Crystal record: GaGeTe3 (P21/m)

GaGeTe3 was modelled from InGeTe3 (P21/m) by replacing In by Ga.

Method
VASP relaxed the cell in PBEsol, with PBE PAW potentials (Ga_d, Ge_d, Te), a 500 eV cutoff, Gaussian smearing of 0.1 eV.

Computing times, on virtual CPUs of a shared Intel Xeon server
Method | k-points | One run
PBEsol (VASP) | 6×8×3 | 2.9 min on 4 CPUs
r2SCAN (VASP) | 6×8×3 | 3.7 min on 8 CPUs
One run is the wall time to compute the 10-atom cell from scratch, at fixed geometry with those k-points, plus any analysis of its bands, orbitals and charges, which differs between methods.

The density of states is a broadened average over interpolated bands, and can be 20% or more from the value at the Fermi level itself.

Properties
Property | PBEsol
Formation energy (eV/atom) | −0.112
Volume per atom (Å³) | 28.24
Density of states at E_F (states/eV per atom) | 0.40

It has no band gap in PBEsol, and the states at the Fermi level are mainly Te p. The machine-learned potential PET-OMat-S has no result, as it relaxes the crystal to another structure.

Structure
The crystal is monoclinic (P21/m). Its primitive cell in POSCAR format:
GaGeTe3
1.0
5.6602 0 0.0232
0 4.0302 0
-0.5191 0 12.378
Ge Ga Te
2 2 6
Direct
0.7526 0.75 0.9364
0.2474 0.25 0.0636
0.0279 0.75 0.3887
0.9721 0.25 0.6113
0.2413 0.75 0.9011
0.7587 0.25 0.0989
0.2715 0.75 0.5828
0.7285 0.25 0.4172
0.3189 0.75 0.2328
0.6811 0.25 0.7672